Relaxed structures: ScAlN2

In ScAlN2, one Al atom in 7 was replaced by Si or Ge. All runs used one cell of 28 atoms, in which the atoms and the lattice relaxed.

Si substituting for Al in ScAlN2 (R-3m), 1 in 7, relaxed in PBE (VASP):
{"group": "R-3", "cell": {"a": 8.03, "c": 14.854}, "sites": [["Al", "18f", 0.0476, 0.81, 0.6664], ["N", "6c", 0, 0, 0.2578], ["N", "18f", 0.0445, 0.8166, 0.9266], ["N", "18f", 0.0487, 0.8093, 0.4095], ["Sc", "3b", 0, 0, 0.5], ["Sc", "18f", 0.047, 0.808, 0.168], ["Si", "3a", 0, 0, 0]]}

Ge substituting for Al in ScAlN2 (R-3m), 1 in 7, relaxed in PBE (VASP):
{"group": "R-3", "cell": {"a": 8.077, "c": 14.914}, "sites": [["Al", "18f", 0.0455, 0.8106, 0.6666], ["Ge", "3a", 0, 0, 0], ["N", "6c", 0, 0, 0.2574], ["N", "18f", 0.047, 0.8103, 0.9245], ["N", "18f", 0.0479, 0.8093, 0.4094], ["Sc", "3b", 0, 0, 0.5], ["Sc", "18f", 0.0487, 0.809, 0.1677]]}
